Relaxed structures: Zr3Ti3NbN7

The amount of Hf in Zr3Ti3NbN7 was varied, by putting it in place of one Zr atom (site 2 of 3) in cells of 42 and 28 atoms. In each cell the atoms and the lattice relaxed.

Zr3Ti3NbN7 (R3m), relaxed in PBEsol:
{"group": "R3m", "cell": {"a": 3.098, "c": 53.248}, "sites": [["N", "3a", 0, 0, 0.0734], ["N", "3a", 0, 0, 0.2093], ["N", "3a", 0, 0, 0.3625], ["N", "3a", 0, 0, 0.4988], ["N", "3a", 0, 0, 0.6449], ["N", "3a", 0, 0, 0.7841], ["N", "3a", 0, 0, 0.9271], ["Nb", "3a", 0, 0, 0.1416], ["Ti", "3a", 0, 0, 0.4287], ["Ti", "3a", 0, 0, 0.7177], ["Ti", "3a", 0, 0, 0.854], ["Zr", "3a", 0, 0, 0.0036], ["Zr", "3a", 0, 0, 0.286], ["Zr", "3a", 0, 0, 0.5685]]}

Hf substituting for Zr (site 2 of 3) in Zr3Ti3NbN7 (R3m), 11.1% Hf, relaxed in r2SCAN:
42
Lattice="4.6779 -2.7008 0.0002 -4.6775 -2.7 -0.0001 1.5586 -0.8999 -17.8596" pbc="T T T"
Zr -0.005 -3.597 -17.678
Zr 3.122 -3.598 -17.676
Zr 1.559 -0.904 -17.676
N 1.559 -4.501 -16.309
N -0.001 -1.8 -16.306
N 3.117 -1.8 -16.306
Ti -1.555 -2.703 -15.128
Ti 1.558 -2.695 -15.131
Ti 4.672 -2.702 -15.131
N -0.001 -3.6 -13.929
N 3.119 -3.601 -13.928
N 1.559 -0.9 -13.928
Ti 1.557 -4.5 -12.744
Ti 0.003 -1.801 -12.733
Ti 3.12 -1.802 -12.733
N 0.003 -5.398 -11.573
N -1.562 -2.699 -11.569
N 1.559 -2.704 -11.573
Nb 0 -3.6 -10.273
Nb 3.121 -3.593 -10.277
Nb 1.554 -0.906 -10.277
N -1.559 -4.498 -8.986
N 1.561 -4.502 -8.989
N -0.002 -1.801 -8.986
Ti -1.559 -2.7 -7.823
Ti 1.562 -2.697 -7.822
Ti 4.676 -2.704 -7.822
N 0 -3.601 -6.633
N 3.119 -3.601 -6.636
N 1.559 -0.901 -6.636
Zr 1.562 -4.502 -5.26
Zr -0.001 -1.797 -5.259
Zr 3.115 -1.802 -5.259
N 0 -5.375 -3.884
N -1.537 -2.713 -3.884
N 1.537 -2.713 -3.884
Hf 0 -3.601 -2.538
Zr 3.119 -3.6 -2.539
Zr 1.559 -0.9 -2.54
N -1.537 -4.488 -1.192
N 1.537 -4.488 -1.193
N 0 -1.825 -1.192

Hf substituting for Zr (site 2 of 3) in Zr3Ti3NbN7 (R3m), 11.1% Hf, relaxed in PBEsol:
42
Lattice="4.6452 -2.6819 -0.0004 -4.6447 -2.681 0.0002 1.5495 -0.8946 -17.7335" pbc="T T T"
Zr -0.002 -3.574 -17.552
Zr 3.101 -3.574 -17.551
Zr 1.549 -0.899 -17.55
N 1.55 -4.47 -16.187
N 0.001 -1.788 -16.184
N 3.097 -1.789 -16.184
Ti -1.543 -2.684 -15.02
Ti 1.548 -2.679 -15.02
Ti 4.643 -2.683 -15.02
N 0.001 -3.576 -13.828
N 3.098 -3.576 -13.828
N 1.55 -0.894 -13.828
Ti 1.55 -4.47 -12.652
Ti -1.545 -4.469 -12.646
Ti 0.002 -1.79 -12.646
N -1.546 -2.682 -11.488
N 1.549 -2.681 -11.488
N 4.645 -2.683 -11.488
Nb -3.096 -3.571 -10.207
Nb 0.003 -3.577 -10.203
Nb 3.094 -3.577 -10.207
N 1.549 -4.47 -8.927
N 0 -1.788 -8.931
N 3.097 -1.788 -8.931
Ti -1.55 -2.68 -7.766
Ti 1.551 -2.681 -7.766
Ti 4.646 -2.684 -7.766
N 0 -3.575 -6.594
N 3.098 -3.575 -6.597
N 1.549 -0.895 -6.597
Zr 1.552 -4.471 -5.225
Zr 0 -1.784 -5.225
Zr 3.094 -1.789 -5.226
N 0 -5.342 -3.861
N -1.53 -2.692 -3.861
N 1.531 -2.692 -3.861
Hf 0.001 -3.575 -2.52
Zr 3.097 -3.575 -2.52
Zr 1.548 -0.894 -2.52
N -1.53 -4.459 -1.179
N 1.531 -4.459 -1.18
N 0 -1.808 -1.179

Hf substituting for Zr (site 2 of 3) in Zr3Ti3NbN7 (R3m), 16.7% Hf, relaxed in r2SCAN:
28
Lattice="-3.1159 0 0 1.5579 -2.6984 0 -1.5579 -0.8995 35.7515" pbc="T T T"
Zr -1.558 -2.698 0.179
N -1.558 -0.899 1.547
Ti 0 -1.799 2.708
N -1.558 -2.698 3.922
Ti -1.558 -0.899 5.109
N 0 -1.799 6.279
Nb -1.558 -2.698 7.581
N -1.558 -0.899 8.872
Ti 0 -1.799 10.039
N -1.558 -2.698 11.227
Zr -1.558 -0.899 12.607
N 0 -1.799 13.966
Zr -1.558 -2.698 15.334
N -1.558 -0.899 16.706
Zr -3.116 -1.799 18.069
N -1.558 -2.698 19.439
Ti -1.558 -0.899 20.612
N -3.116 -1.799 21.82
Ti -1.558 -2.698 23.005
N -1.558 -0.899 24.177
Nb -3.116 -1.799 25.478
N -1.558 -2.698 26.771
Ti -1.558 -0.899 27.944
N -3.116 -1.799 29.12
Zr -1.558 -2.698 30.499
N -1.558 -0.899 31.914
Hf -3.116 -1.799 33.211
N -1.558 -2.698 34.511

Hf substituting for Zr (site 2 of 3) in Zr3Ti3NbN7 (R3m), 16.7% Hf, relaxed in PBEsol:
28
Lattice="-3.0947 0 0 1.5474 -2.6801 0 -1.5474 -0.8934 35.4928" pbc="T T T"
Zr -1.547 -2.68 0.178
N -1.547 -0.893 1.54
Ti 0 -1.787 2.695
N -1.547 -2.68 3.896
Ti -1.547 -0.893 5.07
N 0 -1.787 6.238
Nb -1.547 -2.68 7.525
N -1.547 -0.893 8.802
Ti 0 -1.787 9.967
N -1.547 -2.68 11.138
Zr -1.547 -0.893 12.514
N 0 -1.787 13.864
Zr -1.547 -2.68 15.224
N -1.547 -0.893 16.586
Zr -3.095 -1.787 17.94
N -1.547 -2.68 19.305
Ti -1.547 -0.893 20.466
N -3.095 -1.787 21.664
Ti -1.547 -2.68 22.836
N -1.547 -0.893 24.005
Nb -3.095 -1.787 25.292
N -1.547 -2.68 26.571
Ti -1.547 -0.893 27.74
N -3.095 -1.787 28.903
Zr -1.547 -2.68 30.276
N -1.547 -0.893 31.669
Hf -3.095 -1.787 32.971
N -1.547 -2.68 34.276
